Relaxed structures: WSTe

Hydrostatic pressure was applied to WSTe. The atoms and the lattice relaxed at each pressure.

WSTe (R3m), relaxed in vdW-DF-cx (SIESTA):
{"group": "R3m", "cell": {"a": 3.355, "c": 19.626}, "sites": [["S", "3a", 0, 0, 0.4174], ["Te", "3a", 0, 0, 0.2429], ["W", "3a", 0, 0, 0.0084]]}

WSTe (R3m), at 1 GPa, relaxed in PBE+D3(BJ) (VASP):
{"group": "R3m", "cell": {"a": 3.316, "c": 19.1}, "sites": [["S", "3a", 0, 0, 0.4193], ["Te", "3a", 0, 0, 0.241], ["W", "3a", 0, 0, 0.0084]]}

WSTe (R3m), at 1 GPa, relaxed in vdW-DF-cx (SIESTA):
{"group": "R3m", "cell": {"a": 3.345, "c": 19.396}, "sites": [["S", "3a", 0, 0, 0.4184], ["Te", "3a", 0, 0, 0.2418], ["W", "3a", 0, 0, 0.0085]]}

WSTe (R3m), at 2 GPa, relaxed in PBE+D3(BJ) (VASP):
{"group": "R3m", "cell": {"a": 3.306, "c": 18.932}, "sites": [["S", "3a", 0, 0, 0.5799], ["Te", "3a", 0, 0, 0.7599], ["W", "3a", 0, 0, 0.9916]]}

WSTe (R3m), at 2 GPa, relaxed in vdW-DF-cx (SIESTA):
{"group": "R3m", "cell": {"a": 3.337, "c": 19.206}, "sites": [["S", "3a", 0, 0, 0.4193], ["Te", "3a", 0, 0, 0.2409], ["W", "3a", 0, 0, 0.0086]]}

WSTe (R3m), at 4 GPa, relaxed in PBE+D3(BJ) (VASP):
{"group": "R3m", "cell": {"a": 3.288, "c": 18.668}, "sites": [["S", "3a", 0, 0, 0.4214], ["Te", "3a", 0, 0, 0.2387], ["W", "3a", 0, 0, 0.0085]]}

WSTe (R3m), at 4 GPa, relaxed in LDA (GPAW):
{"group": "R3m", "cell": {"a": 3.26, "c": 18.611}, "sites": [["S", "3a", 0, 0, 0.4207], ["Te", "3a", 0, 0, 0.2396], ["W", "3a", 0, 0, 0.0084]]}

WSTe (R3m), at 4 GPa, relaxed in vdW-DF-cx (SIESTA):
{"group": "R3m", "cell": {"a": 3.319, "c": 18.925}, "sites": [["S", "3a", 0, 0, 0.5794], ["Te", "3a", 0, 0, 0.7606], ["W", "3a", 0, 0, 0.9913]]}
